Relaxed structures: Ce2NiSi3

A uniaxial stress strained Ce2NiSi3 along [11-20]. Positive strain is tensile. Indices refer to the conventional cell of the ordered crystal (P-6m2). The atoms and the rest of the lattice relaxed, so that the only stress is the imposed one.

Ce2NiSi3 (P-6m2), -1.5% uniaxial strain along [11-20], relaxed in PBEsol (VASP):
{"group": "Amm2", "cell": {"a": 7.913, "b": 3.971, "c": 7.033}, "sites": [["Ce", "4c", 0.2416, 0, 0.3344], ["Ni", "2a", 0, 0, 0.9963], ["Si", "2a", 0, 0, 0.6656], ["Si", "2b", 0.5, 0, 0.0002], ["Si", "2b", 0.5, 0, 0.6691]]}

Ce2NiSi3 (P-6m2), +1.5% uniaxial strain along [11-20], relaxed in PBEsol (VASP):
{"group": "Amm2", "cell": {"a": 7.854, "b": 4.092, "c": 6.936}, "sites": [["Ce", "4c", 0.2411, 0, 0.6677], ["Ni", "2a", 0, 0, 0.9963], ["Si", "2a", 0, 0, 0.3321], ["Si", "2b", 0.5, 0, 0.0003], ["Si", "2b", 0.5, 0, 0.3358]]}

Ce2NiSi3 (P-6m2), +3% uniaxial strain along [11-20], relaxed in PBEsol (VASP):
{"group": "Amm2", "cell": {"a": 7.834, "b": 4.153, "c": 6.893}, "sites": [["Ce", "4c", 0.241, 0, 0.6688], ["Ni", "2a", 0, 0, 0.9929], ["Si", "2a", 0, 0, 0.3308], ["Si", "2b", 0.5, 0, 0.0005], ["Si", "2b", 0.5, 0, 0.3381]]}

Ce2NiSi3 (P-6m2), +3% uniaxial strain along [11-20], other dimensions held, relaxed in PBEsol (VASP):
{"group": "Amm2", "cell": {"a": 7.879, "b": 4.153, "c": 6.983}, "sites": [["Ce", "4c", 0.2406, 0, 0.6682], ["Ni", "2a", 0, 0, 0.995], ["Si", "2a", 0, 0, 0.3315], ["Si", "2b", 0.5, 0, 0.0005], ["Si", "2b", 0.5, 0, 0.3366]]}
